Relaxed structures: MgSnN2

One point defect at a time was put into MgSnN2: Sn vacancy; Li interstitial. The perfect cell has 32 atoms. Its lattice was held, and the atoms relaxed.

A neutral Sn vacancy in MgSnN2 (P-6m2), 32-atom cell, relaxed in PBEsol (VASP):
{"group": "P-6m2", "cell": {"a": 7.401, "c": 8.718}, "sites": [["Mg", "2h", "1/3", "2/3", 0.249], ["Mg", "6n", 0.3195, 0.1598, 0.2397], ["N", "1c", "1/3", "2/3", 0], ["N", "1d", "1/3", "2/3", 0.5], ["N", "2g", 0, 0, 0.2668], ["N", "3j", 0.3448, 0.1724, 0], ["N", "3k", 0.3385, 0.1693, 0.5], ["N", "6n", 0.0015, 0.5007, 0.2529], ["Sn", "1b", 0, 0, 0.5], ["Sn", "3j", 0.5036, 0.0072, 0], ["Sn", "3k", 0.5013, 0.0026, 0.5]]}

A neutral Li interstitial in MgSnN2 (P-6m2), 32-atom cell, relaxed in PBEsol (VASP):
{"group": "P3m1", "cell": {"a": 7.401, "c": 8.718}, "sites": [["Li", "1a", 0, 0, 0.2937], ["Mg", "1c", "2/3", "1/3", 0.2531], ["Mg", "1c", "2/3", "1/3", 0.7555], ["Mg", "3d", 0.1661, 0.3322, 0.7523], ["Mg", "3d", 0.1778, 0.3556, 0.2496], ["N", "1b", "1/3", "2/3", 0.2521], ["N", "1b", "1/3", "2/3", 0.7501], ["N", "1c", "2/3", "1/3", 0.0086], ["N", "1c", "2/3", "1/3", 0.4985], ["N", "3d", 0.1659, 0.3318, 0.5012], ["N", "3d", 0.1675, 0.3351, 0.0015], ["N", "3d", 0.3158, 0.1579, 0.2535], ["N", "3d", 0.3349, 0.1675, 0.7536], ["Sn", "1b", "1/3", "2/3", 0.5062], ["Sn", "1b", "1/3", "2/3", 0.9948], ["Sn", "3d", 0.3323, 0.1662, 0.002], ["Sn", "3d", 0.3355, 0.1677, 0.5071]]}
